Relaxed structures: Ta3PtSi4

Biaxial strain was applied to Ta3PtSi4 in the (001) plane. Positive strain is tensile. Indices refer to the conventional cell of the ordered crystal (Pm). The atoms and the rest of the lattice relaxed, so that the only stress is the imposed one.

Ta3PtSi4 (Pm), -1% biaxial strain in the (001) plane, relaxed in PBEsol:
{"group": "Pm", "cell": {"a": 4.988, "b": 3.839, "c": 6.356, "beta": 98.62}, "sites": [["Pt", "1b", 0.047, 0.5, 0.9089], ["Si", "1a", 0.2057, 0, 0.5444], ["Si", "1a", 0.3171, 0, 0.003], ["Si", "1b", 0.5744, 0.5, 0.9221], ["Si", "1b", 0.9163, 0.5, 0.4684], ["Ta", "1a", 0.6997, 0, 0.6644], ["Ta", "1a", 0.8421, 0, 0.1819], ["Ta", "1b", 0.3977, 0.5, 0.3069]]}

Ta3PtSi4 (Pm), +1% biaxial strain in the (001) plane, relaxed in PBEsol:
{"group": "Pm", "cell": {"a": 5.089, "b": 3.917, "c": 6.163, "beta": 99.28}, "sites": [["Pt", "1b", 0.0457, 0.5, 0.9075], ["Si", "1a", 0.2084, 0, 0.5402], ["Si", "1a", 0.3167, 0, 0.9882], ["Si", "1b", 0.5798, 0.5, 0.9268], ["Si", "1b", 0.9164, 0.5, 0.4769], ["Ta", "1a", 0.6931, 0, 0.6687], ["Ta", "1a", 0.8407, 0, 0.1829], ["Ta", "1b", 0.3991, 0.5, 0.3088]]}

Ta3PtSi4 (Pm), +2% biaxial strain in the (001) plane, relaxed in PBEsol:
{"group": "Pm", "cell": {"a": 5.139, "b": 3.956, "c": 6.088, "beta": 99.73}, "sites": [["Pt", "1b", 0.0451, 0.5, 0.9088], ["Si", "1a", 0.2111, 0, 0.5379], ["Si", "1a", 0.3148, 0, 0.9841], ["Si", "1b", 0.5803, 0.5, 0.9264], ["Si", "1b", 0.9176, 0.5, 0.4794], ["Ta", "1a", 0.693, 0, 0.6697], ["Ta", "1a", 0.8373, 0, 0.1831], ["Ta", "1b", 0.4007, 0.5, 0.3106]]}

Ta3PtSi4 (Pm), +2% biaxial strain in the (001) plane, other dimensions held, relaxed in PBEsol:
{"group": "Pm", "cell": {"a": 5.139, "b": 3.956, "c": 6.249, "beta": 99.03}, "sites": [["Pt", "1b", 0.0452, 0.5, 0.911], ["Si", "1a", 0.2101, 0, 0.5348], ["Si", "1a", 0.3152, 0, 0.9846], ["Si", "1b", 0.5831, 0.5, 0.9295], ["Si", "1b", 0.9143, 0.5, 0.4791], ["Ta", "1a", 0.6921, 0, 0.6703], ["Ta", "1a", 0.8398, 0, 0.1844], ["Ta", "1b", 0.4003, 0.5, 0.3064]]}
